Relaxed structures: HfTi4Se5Te5

One point defect at a time was put into HfTi4Se5Te5: Ti vacancy (site 2 of 4); Se vacancy (site 1 of 5). The perfect cell has 45 atoms. Its lattice was held, and the atoms relaxed.

HfTi4Se5Te5 (P3m1), relaxed in r2SCAN+D3(BJ) (VASP):
{"group": "P3m1", "cell": {"a": 3.692, "c": 31.998}, "sites": [["Hf", "1a", 0, 0, 0.5007], ["Se", "1b", "1/3", "2/3", 0.3452], ["Se", "1b", "1/3", "2/3", 0.7619], ["Se", "1b", "1/3", "2/3", 0.9462], ["Se", "1c", "2/3", "1/3", 0.0393], ["Se", "1c", "2/3", "1/3", 0.855], ["Te", "1b", "1/3", "2/3", 0.1385], ["Te", "1b", "1/3", "2/3", 0.5589], ["Te", "1c", "2/3", "1/3", 0.2457], ["Te", "1c", "2/3", "1/3", 0.4423], ["Te", "1c", "2/3", "1/3", 0.6627], ["Ti", "1a", 0, 0, 0.0822], ["Ti", "1a", 0, 0, 0.3019], ["Ti", "1a", 0, 0, 0.7189], ["Ti", "1a", 0, 0, 0.9006]]}

A neutral Ti vacancy (site 2 of 4) in HfTi4Se5Te5 (P3m1), 45-atom cell, relaxed in r2SCAN+D3(BJ) (VASP):
{"group": "P31m", "cell": {"a": 6.395, "c": 31.998}, "sites": [["Hf", "1a", 0, 0, 0.4978], ["Hf", "2b", "1/3", "2/3", 0.4978], ["Se", "3c", 0, 0.329, 0.141], ["Se", "3c", 0, 0.3342, 0.9661], ["Se", "3c", 0, 0.6657, 0.2329], ["Se", "3c", 0, 0.6667, 0.6561], ["Se", "3c", 0, 0.6712, 0.058], ["Te", "3c", 0, 0.3327, 0.3322], ["Te", "3c", 0, 0.3333, 0.5562], ["Te", "3c", 0, 0.3334, 0.7558], ["Te", "3c", 0, 0.6666, 0.4394], ["Te", "3c", 0, 0.6672, 0.8666], ["Ti", "1a", 0, 0, 0.2757], ["Ti", "1a", 0, 0, 0.6995], ["Ti", "1a", 0, 0, 0.9232], ["Ti", "2b", "1/3", "2/3", 0.0995], ["Ti", "2b", "1/3", "2/3", 0.276], ["Ti", "2b", "1/3", "2/3", 0.6995], ["Ti", "2b", "1/3", "2/3", 0.9229]]}

A neutral Ti vacancy (site 2 of 4) in HfTi4Se5Te5 (P3m1), 45-atom cell, relaxed in rev-vdW-DF2 (VASP):
{"group": "P31m", "cell": {"a": 6.353, "c": 31.874}, "sites": [["Hf", "1a", 0, 0, 0.4979], ["Hf", "2b", "1/3", "2/3", 0.498], ["Se", "3c", 0, 0.3284, 0.1421], ["Se", "3c", 0, 0.3347, 0.9665], ["Se", "3c", 0, 0.6653, 0.2322], ["Se", "3c", 0, 0.6667, 0.6553], ["Se", "3c", 0, 0.6713, 0.0564], ["Te", "3c", 0, 0.3326, 0.3337], ["Te", "3c", 0, 0.3333, 0.558], ["Te", "3c", 0, 0.3334, 0.7572], ["Te", "3c", 0, 0.6666, 0.4381], ["Te", "3c", 0, 0.6674, 0.8648], ["Ti", "1a", 0, 0, 0.2761], ["Ti", "1a", 0, 0, 0.6999], ["Ti", "1a", 0, 0, 0.9225], ["Ti", "2b", "1/3", "2/3", 0.0993], ["Ti", "2b", "1/3", "2/3", 0.2764], ["Ti", "2b", "1/3", "2/3", 0.6999], ["Ti", "2b", "1/3", "2/3", 0.9221]]}

A neutral Se vacancy (site 1 of 5) in HfTi4Se5Te5 (P3m1), 45-atom cell, relaxed in r2SCAN+D3(BJ) (VASP):
{"group": "P31m", "cell": {"a": 6.395, "c": 31.998}, "sites": [["Hf", "3c", 0, 0.3338, 0.4994], ["Se", "1a", 0, 0, 0.0536], ["Se", "1a", 0, 0, 0.6542], ["Se", "2b", "1/3", "2/3", 0.0537], ["Se", "2b", "1/3", "2/3", 0.2373], ["Se", "2b", "1/3", "2/3", 0.6542], ["Se", "3c", 0, 0.6667, 0.9601], ["Se", "3c", 0, 0.6675, 0.1449], ["Te", "1a", 0, 0, 0.4414], ["Te", "1a", 0, 0, 0.8608], ["Te", "2b", "1/3", "2/3", 0.4407], ["Te", "2b", "1/3", "2/3", 0.8608], ["Te", "3c", 0, 0.6667, 0.7537], ["Te", "3c", 0, 0.6668, 0.5575], ["Te", "3c", 0, 0.6915, 0.3381], ["Ti", "3c", 0, 0.3333, 0.9171], ["Ti", "3c", 0, 0.3334, 0.6977], ["Ti", "3c", 0, 0.3334, 0.0991], ["Ti", "3c", 0, 0.3886, 0.2854]]}

A neutral Se vacancy (site 1 of 5) in HfTi4Se5Te5 (P3m1), 45-atom cell, relaxed in rev-vdW-DF2 (VASP):
{"group": "P31m", "cell": {"a": 6.353, "c": 31.874}, "sites": [["Hf", "3c", 0, 0.334, 0.4999], ["Se", "1a", 0, 0, 0.0519], ["Se", "1a", 0, 0, 0.6533], ["Se", "2b", "1/3", "2/3", 0.0519], ["Se", "2b", "1/3", "2/3", 0.2368], ["Se", "2b", "1/3", "2/3", 0.6533], ["Se", "3c", 0, 0.6667, 0.9604], ["Se", "3c", 0, 0.6673, 0.1454], ["Te", "1a", 0, 0, 0.4407], ["Te", "1a", 0, 0, 0.859], ["Te", "2b", "1/3", "2/3", 0.4398], ["Te", "2b", "1/3", "2/3", 0.859], ["Te", "3c", 0, 0.6667, 0.755], ["Te", "3c", 0, 0.667, 0.5595], ["Te", "3c", 0, 0.6896, 0.3399], ["Ti", "3c", 0, 0.3333, 0.9164], ["Ti", "3c", 0, 0.3334, 0.6979], ["Ti", "3c", 0, 0.3336, 0.0985], ["Ti", "3c", 0, 0.3871, 0.2858]]}
